Relaxed structures: Co3NiSi8

One point defect at a time was put into Co3NiSi8: Ni-on-Si antisite; Co vacancy; Ni-on-Co antisite. The perfect cell has 24 atoms. Its lattice was held, and the atoms relaxed.

A neutral Ni-on-Si antisite in Co3NiSi8 (Pm-3m), 24-atom cell, relaxed in PBE (VASP):
{"group": "R3m", "cell": {"a": 7.594, "c": 18.601}, "sites": [["Co", "9b", 0.0011, 0.5006, 0.5001], ["Co", "9b", 0.0045, 0.5023, 0.0007], ["Ni", "3a", 0, 0, 0.0002], ["Ni", "3a", 0, 0, 0.4981], ["Ni", "3a", 0, 0, 0.625], ["Si", "3a", 0, 0, 0.1265], ["Si", "3a", 0, 0, 0.3735], ["Si", "3a", 0, 0, 0.8738], ["Si", "9b", 0.0064, 0.5032, 0.3747], ["Si", "9b", 0.1668, 0.3336, 0.2094], ["Si", "9b", 0.1681, 0.3362, 0.9579], ["Si", "9b", 0.1684, 0.3368, 0.4582]]}

A neutral Co vacancy in Co3NiSi8 (Pm-3m), 24-atom cell, relaxed in PBE (VASP):
{"group": "I4/mmm", "cell": {"a": 7.594, "c": 10.739}, "sites": [["Co", "2a", 0, 0, 0], ["Co", "8f", 0.25, 0.25, 0.25], ["Ni", "4c", 0, 0.5, 0], ["Si", "16n", 0, 0.2447, 0.3765], ["Si", "16n", 0, 0.2471, 0.1256]]}

A neutral Ni-on-Co antisite in Co3NiSi8 (Pm-3m), 24-atom cell, relaxed in PBE (VASP):
{"group": "I4/mmm", "cell": {"a": 7.594, "c": 10.739}, "sites": [["Co", "2a", 0, 0, 0], ["Co", "8f", 0.25, 0.25, 0.25], ["Ni", "2b", 0, 0, 0.5], ["Ni", "4c", 0, 0.5, 0], ["Si", "16n", 0, 0.2471, 0.1257], ["Si", "16n", 0, 0.2509, 0.3725]]}
